Relaxed structures: TaNbAsP

Films of TaNbAsP with (010) faces were cut to different thicknesses. Each has the bulk's composition, and bare surfaces. Indices refer to the conventional cell of the ordered crystal (Pc). The in-plane lattice was held at the bulk's, and all atoms relaxed.

The (010) surface of TaNbAsP (Pc), 4.8 Å film, relaxed in r2SCAN (VASP):
8
Lattice="6.2578 0.016 0 -1.8491 4.4327 0 0 0 16.6028" pbc="T T F"
As 1.303 1.992 6.252
Ta 3.027 0.106 7.044
P 3.573 3.918 7.338
Nb -0.847 2.143 7.789
Nb 2.281 2.151 8.814
P 0.444 3.91 9.264
Ta 6.156 0.114 9.559
As 4.432 2 10.35

The (010) surface of TaNbAsP (Pc), 4.8 Å film, relaxed in PBEsol (VASP):
8
Lattice="6.1904 -0.0002 0 -1.8406 4.4119 0 0 0 16.6028" pbc="T T F"
As 1.299 1.987 6.267
Ta 2.977 0.111 7.064
P 3.528 3.873 7.306
Nb -0.846 2.123 7.777
Nb 2.249 2.123 8.826
P 0.433 3.873 9.297
Ta 6.072 0.111 9.539
As 4.394 1.987 10.335

The (010) surface of TaNbAsP (Pc), 9.6 Å film, relaxed in r2SCAN (VASP):
16
Lattice="6.2578 0.016 0 -1.8491 4.4327 0 0 0 21.3784" pbc="T T F"
As 1.289 1.933 6.254
Ta 3.064 0.069 6.81
P 3.571 4.088 7.601
Nb -0.876 2.223 7.766
Nb 2.215 2.239 8.807
P 0.418 4.012 8.99
Ta 4.404 4.388 10.013
As 4.432 1.816 10.115
As 1.303 1.808 11.263
Ta 1.275 4.38 11.366
P 3.547 4.02 12.388
Nb -0.913 2.231 12.572
Nb 2.253 2.231 13.612
P 0.442 4.08 13.777
Ta 6.193 0.077 14.568
As 4.418 1.941 15.124

The (010) surface of TaNbAsP (Pc), 9.6 Å film, relaxed in PBEsol (VASP):
16
Lattice="6.1904 -0.0002 0 -1.8406 4.4119 0 0 0 21.3784" pbc="T T F"
As 1.268 1.917 6.283
Ta 3.032 0.083 6.821
P 3.527 4.056 7.6
Nb -0.885 2.205 7.779
Nb 2.185 2.208 8.813
P 0.414 3.985 9.003
Ta 4.345 4.352 10.006
As 4.379 1.794 10.124
As 1.283 1.794 11.254
Ta 1.25 4.352 11.372
P 3.51 3.985 12.375
Nb -0.911 2.208 12.565
Nb 2.21 2.205 13.599
P 0.432 4.056 13.778
Ta 6.128 0.083 14.557
As 4.363 1.917 15.095

The (010) surface of TaNbAsP (Pc), 14.3 Å film, relaxed in r2SCAN (VASP):
24
Lattice="6.2578 0.016 0 -1.8491 4.4327 0 0 0 26.154" pbc="T T F"
As 1.29 1.942 6.245
Ta 3.066 0.078 6.803
P 3.571 4.099 7.611
Nb -0.882 2.237 7.749
Nb 2.208 2.246 8.797
P 0.4 4.02 8.976
Ta 4.397 4.397 10.032
As 4.432 1.824 10.093
As 1.322 1.819 11.258
Ta 1.296 4.392 11.327
Nb -0.919 2.23 12.505
P 3.543 4.077 12.46
Nb 2.21 2.238 13.649
P 0.414 4.069 13.694
Ta 4.424 4.4 14.827
As 4.451 1.827 14.896
As 1.303 1.816 16.061
Ta 1.268 4.389 16.122
P 3.529 4.028 17.178
Nb -0.921 2.238 17.357
Nb 2.247 2.245 18.405
P 0.442 4.091 18.543
Ta 6.195 0.086 19.351
As 4.419 1.95 19.909

The (010) surface of TaNbAsP (Pc), 14.3 Å film, relaxed in PBEsol (VASP):
24
Lattice="6.1904 -0.0002 0 -1.8406 4.4119 0 0 0 26.154" pbc="T T F"
As 1.268 1.921 6.282
Ta 3.033 0.086 6.817
P 3.523 4.071 7.625
Nb -0.895 2.224 7.766
Nb 2.175 2.216 8.812
P 0.393 3.994 8.994
Ta 4.338 4.362 10.04
As 4.38 1.804 10.106
As 1.307 1.805 11.262
Ta 1.27 4.361 11.338
Nb -0.915 2.217 12.51
P 3.504 4.045 12.46
Nb 2.18 2.217 13.644
P 0.408 4.046 13.694
Ta 4.366 4.361 14.816
As 4.402 1.805 14.892
As 1.285 1.804 16.048
Ta 1.243 4.362 16.114
P 3.489 3.994 17.16
Nb -0.921 2.216 17.342
Nb 2.201 2.224 18.388
P 0.428 4.071 18.529
Ta 6.129 0.086 19.337
As 4.363 1.921 19.872
